Relaxed structures: NbWSe4

In NbWSe4, one W atom in 4 was replaced by Sc or Bi. All runs used one cell of 24 atoms, in which the atoms and the lattice relaxed.

Sc substituting for W in NbWSe4 (P-6m2), 1 in 4, relaxed in PBE+D3(BJ) (VASP):
{"group": "P-6m2", "cell": {"a": 6.809, "c": 12.527}, "sites": [["Nb", "1c", "1/3", "2/3", 0], ["Nb", "3j", 0.3363, 0.1681, 0], ["Sc", "1b", 0, 0, 0.5], ["Se", "2g", 0, 0, 0.1331], ["Se", "2h", "1/3", "2/3", 0.3729], ["Se", "6n", 0.0011, 0.5006, 0.1351], ["Se", "6n", 0.3433, 0.1717, 0.3655], ["W", "3k", 0.5058, 0.0116, 0.5]]}

Bi substituting for W in NbWSe4 (P-6m2), 1 in 4, relaxed in PBE+D3(BJ) (VASP):
{"group": "P-6m2", "cell": {"a": 6.913, "c": 12.473}, "sites": [["Bi", "1b", 0, 0, 0.5], ["Nb", "1c", "1/3", "2/3", 0], ["Nb", "3j", 0.3336, 0.1668, 0], ["Se", "2g", 0, 0, 0.1338], ["Se", "2h", "1/3", "2/3", 0.3735], ["Se", "6n", 0.0007, 0.5004, 0.1337], ["Se", "6n", 0.3643, 0.1821, 0.3613], ["W", "3k", 0.5062, 0.0124, 0.5]]}
